Crystal record: Hf3RuN4 (R-3m)

Hf3RuN4 was derived from Hf3NbN4 (R-3m; itself made from HfN by substitution) by replacing Nb by Ru.

Method
PBE: plane-wave DFT (Quantum ESPRESSO), gave the structure
PET-OMat-S: machine-learned potential, relaxed for itself

Computing times, on virtual CPUs of a shared server
Method | k-points | One run
PBE (Quantum ESPRESSO) | 13×13×13 | 2.6 min on 16 CPUs
revTPSS (VASP) | 13×13×13 | not given
PET-OMat-S | n/a | under 1 s on 1 CPU
One run is the wall time to compute the 8-atom cell from scratch, at fixed geometry with those k-points, plus any analysis of its bands, orbitals and charges, which differs between methods.

The density of states is a broadened average over interpolated bands, and can be 20% or more from the value at the Fermi level itself.

Properties
Property | Method and value
Formation energy (eV/atom) | PBE gives −1.197, PET-OMat-S gives −1.276
Volume per atom (Å³) | PBE gives 11.18, PET-OMat-S gives 11.10
Bulk modulus (GPa) | PET-OMat-S gives 266
Density of states at E_F (states/eV per atom) | PBE gives 0.24

It has no band gap in PBE, and the states at the Fermi level are mainly Hf d. Local-orbital vdW-DF-cx in the program SIESTA disagrees on the formation energy, giving −1.605 eV/atom.

Stability
At 0 K, PET-OMat-S finds no imaginary vibration in a supercell of 32 atoms.

Structure
data_Hf3RuN4
_symmetry_space_group_name_H-M 'R-3m'
_symmetry_Int_Tables_number 166
_cell_length_a 3.259
_cell_length_b 3.259
_cell_length_c 29.179
_cell_angle_alpha 90
_cell_angle_beta 90
_cell_angle_gamma 120
loop_
_atom_site_label
_atom_site_fract_x
_atom_site_fract_y
_atom_site_fract_z
N1 0 0 0.3792
N2 0 0 0.1305
Ru1 0 0 0.5
Hf1 0 0 0
Hf2 0 0 0.2441